Crystal record: ScTiN2 (R-3m)

The starting structure is a calculated one, made by putting other elements into a structure from the Materials Project or the Crystallography Open Database and relaxing it with the learned potential PET-OMat.

How was it computed?
We optimised the atoms and lattice with plane-wave r2SCAN in our DFT code, keeping the symmetry. For comparison we relaxed it with the hybrid HSE06 (our DFT code).

Computing times, on virtual CPUs of a shared Intel Xeon server
Method | k-points | One run
r2SCAN (our DFT code) | 14×14×14 | 86 s on 1 CPU
LAK (VASP) | 14×14×14 | not given
HSE06 (our DFT code) | 11×11×11 | 56 s on 4 CPUs
RPA@r2SCAN (VASP) | n/a | not given
PBEsol+DMFT (w2dynamics) | 20×20×20 | not given
One run is the wall time to compute the 4-atom cell from scratch, at fixed geometry with those k-points, plus any analysis of its bands, orbitals and charges, which differs between methods. The RPA's time for a cell covers about twenty starts of its program, on the primitive cell and several k-meshes, which count as one run. DMFT's k-points and times are for primitive cells, which can have fewer atoms, and one run covers its bands and all the iterations of its loop.

The plasma energy is the unscreened one, from the bands' slopes on the Fermi surface, which was sampled on a fine grid of its own, and not on the k-mesh. It is not the plasmon's energy, which is shifted by transitions between bands. Among metals that have been measured, Drude fits to optical data mostly come within 10% of such values for simple and noble metals. They are up to about 40% lower for transition metals and their compounds, and lower still for strongly correlated ones. The mean over directions is a root mean square. The resistivity is only the part that phonons cause in a perfect, ordered crystal, by the Boltzmann equation with harmonic phonons and no thermal expansion. In tests, half of 74 compounds measured 1.1 to 2 times r2SCAN's value, or 1.2 to 2.1 times PBEsol's, in part from their defects. A quarter measured more, carbides often several times as much, and a few about a third less than was computed. The mean over directions is the inverse of the mean conductivity, and is near a polycrystal's value. HSE06 tends to make a metal's bands too wide and its moments too large, so a GGA is often nearer to measurement.

Where are the atoms?
data_ScTiN2
_symmetry_space_group_name_H-M 'R-3m'
_symmetry_Int_Tables_number 166
_cell_length_a 3.069
_cell_length_b 3.069
_cell_length_c 15.151
_cell_angle_alpha 90
_cell_angle_beta 90
_cell_angle_gamma 120
loop_
_atom_site_label
_atom_site_fract_x
_atom_site_fract_y
_atom_site_fract_z
N1 0 0 0.2454
Sc1 0 0 0
Ti1 0 0 0.5

What does the calculation predict?
Formation energy (eV/atom): r2SCAN gives −2.079, HSE06 gives −1.968
Volume per atom (Å³): r2SCAN gives 10.30, HSE06 gives 10.16
Resistivity from phonons at 300 K (mean over directions), in μΩ cm: r2SCAN gives 15.1
Drude plasma energy (mean over directions), in eV: r2SCAN gives 5.71

It has no band gap in r2SCAN, and the states at the Fermi level are mainly Ti d. It has none in HSE06 either. Dynamical mean-field theory (PBEsol+DMFT in w2dynamics; U = 4.6 eV and J = 0.57 eV on Ti d; a static U of 6 eV on N p) describes the paramagnet at 600 K. Such results depend on U and J, and some true Mott insulators stay metals. The paramagnet is a Fermi liquid. It has a mass enhancement of 1.1 and no large unscreened d moment.

What is known of its stability?
At 0 K, r2SCAN finds no imaginary vibration in a supercell of 500 atoms. The RPA's numerical error is about 5 meV per atom in a crystal with a clear gap and 15 in one without, or at times three times that, so it doesn't resolve smaller differences. In RPA@r2SCAN (VASP), at the r2SCAN geometry, this crystal's formation energy from the elements is −1.915 eV/atom.